Computed properties of LiPtGaCl6 (P-31c)

LiPtGaCl6 was modelled from LiPdGaF6 (P-31c) by replacing F by Cl, then replacing Pd by Pt.

How was it computed?
We optimised the atoms and lattice with plane-wave r2SCAN in VASP, keeping the symmetry. For comparison we relaxed it with PBEsol (VASP) and the machine-learned potential MACE-MPA-0.

Computing times, on virtual CPUs of a shared Intel Xeon server
Method | k-points | One run
r2SCAN (VASP) | 6×6×3 | not given
r2SCAN (GPAW) | 6×6×3 | 18 min on 8 CPUs
PBEsol (VASP) | 6×6×3 | not given
MACE-MPA-0 | n/a | under 1 s on 1 CPU
One run is the wall time to compute the 18-atom cell from scratch, at fixed geometry with those k-points, plus any analysis of its bands, orbitals and charges, which differs between methods.

A machine-learned potential finds that this structure, once disturbed, distorts and gains at least 138 meV per atom. The density of states is a broadened average over interpolated bands, and can be 20% or more from the value at the Fermi level itself. A review of the runs doubts the band gap and density of states, as a missing or small moment may come from starting with too little spin, or none.

Where are the atoms?
The crystal is trigonal (P-31c). Its primitive cell in POSCAR format:
LiPtGaCl6
1.0
6.1333 0 0
-3.0667 5.3116 0
0 0 11.1013
Li Cl Ga Pt
2 12 2 2
Direct
0.6667 0.3333 0.25
0.3333 0.6667 0.75
0.3314 0.9866 0.3727
0.3448 0.0134 0.8727
0.9866 0.3314 0.8727
0.6686 0.6552 0.8727
0.3314 0.3448 0.1273
0.0134 0.3448 0.3727
0.6552 0.6686 0.3727
0.0134 0.6686 0.1273
0.9866 0.6552 0.6273
0.6552 0.9866 0.1273
0.6686 0.0134 0.6273
0.3448 0.3314 0.6273
0.3333 0.6667 0.25
0.6667 0.3333 0.75
0 0 0
0 0 0.5

What is known of its stability?
At 0 K, MACE-MPA-0 finds it unstable, with imaginary vibration at the zone centre (down to 120i cm⁻¹).

What does the calculation predict?
Formation energy (eV/atom): r2SCAN gives −0.999, PBEsol gives −0.874, MACE-MPA-0 gives −0.955
Volume per atom (Å³): r2SCAN gives 20.09, PBEsol gives 19.68, MACE-MPA-0 gives 21.17
Density of states within 0.4 eV of E_F (states/eV per atom): r2SCAN gives 0.45, PBEsol gives 0.43

It has no band gap in r2SCAN, and the states at the Fermi level are mainly Pt d and Cl p.